Tetragonal W4Pt4AgAu3 from first principles

This crystal was derived from WPtAg (P4/nmm) by replacing 75% of the Ag by Au in an ordered pattern.

Method
We optimised the atoms and lattice with plane-wave r2SCAN in VASP, keeping the symmetry. For comparison we relaxed it with PBEsol (VASP) and the machine-learned potential PET-MAD-S 1.6.

Computing times, on virtual CPUs of a shared Intel Xeon server
Method | k-points | One run
r2SCAN (VASP) | 8×8×8 | 3.8 min on 6 CPUs
PBEsol (VASP) | 8×8×8 | 4.1 min on 2 CPUs
SCAN+rVV10 (VASP) | 8×8×8 | 11 min on 2 CPUs
PET-MAD-S 1.6 | n/a | under 1 s on 1 CPU
One run is the wall time to compute the 12-atom cell from scratch, at fixed geometry with those k-points, plus any analysis of its bands, orbitals and charges, which differs between methods.

The density of states is a broadened average over interpolated bands, and can be 20% or more from the value at the Fermi level itself.

Properties
Formation energy (eV/atom): r2SCAN gives −0.124, PBEsol gives −0.140, PET-MAD-S 1.6 gives −0.062
Volume per atom (Å³): r2SCAN gives 16.18, PBEsol gives 15.81, PET-MAD-S 1.6 gives 16.21
Density of states within 0.4 eV of E_F (states/eV per atom): r2SCAN gives 0.41, PBEsol gives 0.42

It has no band gap in r2SCAN.

Stability
At 0 K, PET-MAD-S 1.6 finds it unstable, with imaginary vibration at the zone centre (down to 32i cm⁻¹). Its r2SCAN energy of mixing from WPtAg and WPtAu in the P4/nmm structure is −11 meV/atom.

Structure
Tetragonal, I4mm (No. 107), with a = 3.953 Å, c = 24.860 Å
Ag 2a (0, 0, 0.9561)
Au 2a (0, 0, 0.4554), 4b (0, 1/2, 0.0439)
W 2a (0, 0, 0.7935), 2a (0, 0, 0.2937), 4b (0, 1/2, 0.2067)
Pt 2a (0, 0, 0.1321), 2a (0, 0, 0.6319), 4b (0, 1/2, 0.3682)